Relaxed structures: Sc

In pure Sc, a fraction x of the Sc atoms was replaced by Li. Every composition used one cell of 4 atoms, and the atoms and the lattice relaxed.

LiSc3 (Immm), relaxed in PBEsol (Quantum ESPRESSO):
{"group": "Immm", "cell": {"a": 3.41, "b": 4.975, "c": 10.276}, "sites": [["Li", "2d", 0, 0.5, 0], ["Sc", "2b", 0, 0.5, 0.5], ["Sc", "4i", 0, 0, 0.274]]}

LiSc (C2/m), relaxed in PBEsol (Quantum ESPRESSO):
{"group": "C2/m", "cell": {"a": 10.575, "b": 3.2, "c": 5.217, "beta": 110.1}, "sites": [["Li", "4i", 0.1468, 0, 0.8557], ["Sc", "4i", 0.11, 0.5, 0.3288]]}

LiSc (C2/m), relaxed in LDA (SIESTA):
{"group": "C2/m", "cell": {"a": 10.378, "b": 3.133, "c": 5.097, "beta": 109.63}, "sites": [["Li", "4i", 0.1461, 0, 0.8577], ["Sc", "4i", 0.11, 0.5, 0.3295]]}

Li (Cmcm), relaxed in PBEsol (Quantum ESPRESSO) (doubtful):
{"group": "Cmcm", "cell": {"a": 3.076, "b": 5.279, "c": 4.984}, "sites": [["Li", "4c", 0, 0.3315, 0.25]]}

Li (Cmcm), relaxed in LDA (SIESTA):
{"group": "Cmcm", "cell": {"a": 2.981, "b": 5.138, "c": 4.848}, "sites": [["Li", "4c", 0, 0.3325, 0.25]]}
